Crystal record: TlMnPO4 (P21/c)

The starting structure is that of AgCuPO4 (P21/c), with Cu replaced by Mn, and Ag replaced by Tl.

Method
VASP relaxed the atoms and the lattice in PBE+U, with PBE PAW potentials (O, P, Mn_pv, Tl_d), a 520 eV cutoff, Gaussian smearing of 0.05 eV, U = 3.9 eV on Mn d and 3×4×3 k-points along the computed cell's own vectors. r2SCAN was run once at that geometry, with no U, from the same starting spins. The spins are collinear and spin–orbit coupling is left out, so no moment has an orbital part. An atom's moment is the part within a sphere round it, so the atoms' moments needn't add up to the cell's. In a test, such moments on V to Ni lay typically 0.2 to 0.4 μB from measured ordered moments. In a test, a search of spin orders like the one below ended with antiparallel spins for three in four known antiferromagnets, and with parallel ones for seven in eight ferromagnets.

Computing times, on virtual CPUs of a shared Intel Xeon server
Method | k-points | Work | Runs | Total CPU time
PBE+U (VASP) | 3×4×3 | 1 cell of 28 atoms, relaxed | 7 | 4.4 h
r2SCAN (VASP) | 3×4×3 | 1 cell of 28 atoms, fixed geometry | 1 | 61 min
A total includes any relaxation, mostly from another method's geometry, and further runs for band edges, spin states, other properties or references, whose cells and meshes can differ.

The PBE+U formation energy is against the pure elements, each relaxed by the same method but with no U on Mn. It includes the fitted corrections of Wang et al. (2021) that the Materials Project uses: −0.687 eV for each O and −1.668 eV for each Mn. In a test on known compounds, such values lay typically 0.05 eV per atom from measured enthalpies, and over 0.18 in one case of ten. It doesn't show whether the crystal is stable against other compounds.

Structure
The crystal is monoclinic (P21/c). Its 28-atom cell in POSCAR format:
TlMnPO4
1.0
9.6917 0 -0.3993
0 5.8421 0
-1.739 0 7.9193
O P Mn Tl
16 4 4 4
Direct
0.62 0.548 0.86
0.38 0.048 0.64
0.38 0.452 0.14
0.62 0.952 0.36
0.6942 0.5365 0.1859
0.3058 0.0365 0.3141
0.3058 0.4635 0.8141
0.6942 0.9635 0.6859
0.8489 0.3485 0.0137
0.1511 0.8485 0.4863
0.1511 0.6515 0.9863
0.8489 0.1515 0.5137
0.6062 0.1741 0.0144
0.3938 0.6741 0.4856
0.3938 0.8259 0.9856
0.6062 0.3259 0.5144
0.6957 0.4022 0.0228
0.3043 0.9022 0.4772
0.3043 0.5978 0.9772
0.6957 0.0978 0.5228
0.4484 0.3967 0.6643
0.5516 0.8967 0.8357
0.5516 0.6033 0.3357
0.4484 0.1033 0.1643
0.114 0.4392 0.2577
0.886 0.9392 0.2423
0.886 0.5608 0.7423
0.114 0.0608 0.7577

Spin moments in μB, in the same order of atoms:
PBE+U: 0.00 0.00 0.00 0.00 −0.02 0.02 0.02 −0.02 0.00 0.00 0.00 0.00 0.00 0.00 0.00 0.00 0.00 0.00 0.00 0.00 4.62 −4.62 −4.62 4.62 0.00 0.00 0.00 0.00
r2SCAN: 0.00 0.00 0.00 0.00 −0.03 0.03 0.03 −0.03 0.00 0.00 0.00 0.00 −0.01 0.01 0.01 −0.01 −0.01 0.01 0.01 −0.01 4.54 −4.54 −4.54 4.54 0.00 0.00 0.00 0.00

Results
Net spin moment of the 28-atom cell: PBE+U gives 0.00 μB, r2SCAN gives 0.00 μB
Formation energy: PBE+U gives −2.301 eV/atom
Volume: PBE+U gives 15.87 Å³ per atom

In PBE+U the state given has antiparallel spins that cancel, and a gap at the computed k-points. Its spins started with sizes of 5 μB on Mn. The crystal was first relaxed from a start with parallel spins, and two other patterns of signs were then tried at that geometry. The lower lay 20 meV per atom of Mn below the first state, so it was relaxed in its turn and is the one given. The first had parallel spins, with a net moment of 20.00 μB for this cell. An order that wasn't tried may lie lower. The relaxation kept the symmetry of the atoms and their starting spins. Any distortions of under 0.02 Å were then averaged out.